Relaxed structures: NbIr2Co

In NbIr2Co, every Co atom was replaced by Fe, Ni, Ru or Rh. Each began in the structure of NbIr2Co, and the atoms and the lattice relaxed within its symmetry.

NbIr2Co (Cmcm), relaxed in PBEsol (VASP):
{"group": "Cmcm", "cell": {"a": 5.422, "b": 9.327, "c": 4.333}, "sites": [["Co", "4c", 0, 0.3375, 0.25], ["Ir", "8g", 0.2417, 0.4163, 0.75], ["Nb", "4c", 0, 0.1691, 0.75]]}

NbIr2Ru (Cmcm), held on the lattice of NbIr2Co, relaxed in PBEsol (VASP):
{"group": "Cmcm", "cell": {"a": 5.422, "b": 9.327, "c": 4.333}, "sites": [["Ir", "8g", 0.2457, 0.4165, 0.75], ["Nb", "4c", 0, 0.1672, 0.75], ["Ru", "4c", 0, 0.3354, 0.25]]}
